Crystal record: SrCa4S5 (R-3m)

SrCa4S5 was modelled from SrCd4S5 (R-3m) by replacing Cd by Ca.

PBEsol: plane-wave DFT (VASP), gave the structure
PET-OMAD-S: machine-learned potential, relaxed for itself

Computing times, on virtual CPUs of a shared server
Method | k-points | One run
PBEsol (VASP) | 9×9×9 | 4.9 min on 2 CPUs
PET-OMAD-S | n/a | under 1 s on 1 CPU
One run is the wall time to compute the 10-atom cell from scratch, at fixed geometry with those k-points, plus any analysis of its bands, orbitals and charges, which differs between methods.

The formation energy's elemental references include the S8 molecule.

The crystal is trigonal (R-3m). Its primitive cell in JSON:
{"lattice_angstrom": [[2.0175, 3.4944, 0.0], [-2.0175, 3.4944, 0.0], [0.0, -2.3296, 16.4815]], "species": ["S", "S", "S", "S", "S", "Sr", "Ca", "Ca", "Ca", "Ca"], "fractional": [[0.2971, 0.2971, 0.8913], [0.5, 0.5, 0.5], [0.8986, 0.8986, 0.6958], [0.7029, 0.7029, 0.1087], [0.1014, 0.1014, 0.3042], [0.0, 0.0, 0.0], [0.4021, 0.4021, 0.2063], [0.8007, 0.8007, 0.4021], [0.1993, 0.1993, 0.5979], [0.5979, 0.5979, 0.7937]]}

Sr has 6 S at 2.94 Å; Ca has 6 S at 2.83 Å.

Property | Method and value
Band gap (eV) | PBEsol gives 2.15
Formation energy (eV/atom) | PBEsol gives −2.195, PET-OMAD-S gives −2.214
Volume per atom (Å³) | PBEsol gives 23.24, PET-OMAD-S gives 23.15
Bulk modulus (GPa) | PET-OMAD-S gives 59
Harmonic-mean electron mass (m_e) | PBEsol gives 0.399
Harmonic-mean hole mass (m_e) | PBEsol gives 0.48

In PBEsol the gap is indirect; the valence edge is mainly S p; the conduction edge is mainly Ca d and Sr d.

At 0 K, PET-OMAD-S finds no imaginary vibration in a supercell of 40 atoms.